In2Ge2Ga2TeSe5 (Amm2)

In2Ge2Ga2TeSe5 was derived from InGeGaTe3 (I4mm; itself made from InTe by substitution) by replacing 83.3% of the Te by Se in an ordered pattern.

Structure relaxed by PBEsol in a DFT program. Relaxed separately: the hybrid HISS, the machine-learned potential PET-MAD-S 1.6 and r2SCAN.

Computing times, on virtual CPUs of a shared AMD EPYC server
Method | k-points | One run
PBEsol | 5×5×5 | 96 s on 1 CPU
r2SCAN | 5×5×5 | 88 s on 1 CPU
HISS | 5×5×5 | 2.6 min on 8 CPUs
PET-MAD-S 1.6 | n/a | under 1 s on 1 CPU
One run is the wall time to compute the 12-atom cell from scratch, at fixed geometry with those k-points, plus any analysis of its bands, orbitals and charges, which differs between methods.

HISS tends to make a metal's bands too wide and its moments too large, so a GGA is often nearer to measurement. HISS is a doubly range-separated hybrid on PBE, with exact exchange only at middle range. The density of states is a broadened average over interpolated bands, and can be 20% or more from the value at the Fermi level itself.

Orthorhombic, Amm2 (No. 38), with a = 5.613 Å, b = 5.620 Å, c = 17.549 Å
Ga 2a (0, 0, 0.3378), 2b (1/2, 0, 0.8351)
Ge 2b (1/2, 0, 0.1627), 2a (0, 0, 0.6778)
In 2a (0, 0, 0.0077), 2b (1/2, 0, 0.5086)
Te 2b (1/2, 0, 0.3266)
Se 2a (0, 0, 0.8258), 2a (0, 0, 0.1663), 2b (1/2, 0, 0.6668), 2a (0, 0, 0.4926), 2b (1/2, 0, 0.9921)

Property | PBEsol | HISS | PET-MAD-S 1.6 | r2SCAN
Formation energy (eV/atom) | −0.315 | n/a | −0.332 | −0.325
Volume per atom (Å³) | 23.06 | 23.73 | 23.84 | 23.99
Density of states within 0.4 eV of E_F (states/eV per atom) | 0.29 | 0.22 | n/a | 0.26

It has no band gap in PBEsol. It has none in HISS either.

At 0 K, PBEsol finds it unstable, with imaginary vibration at the zone centre (down to 80i cm⁻¹).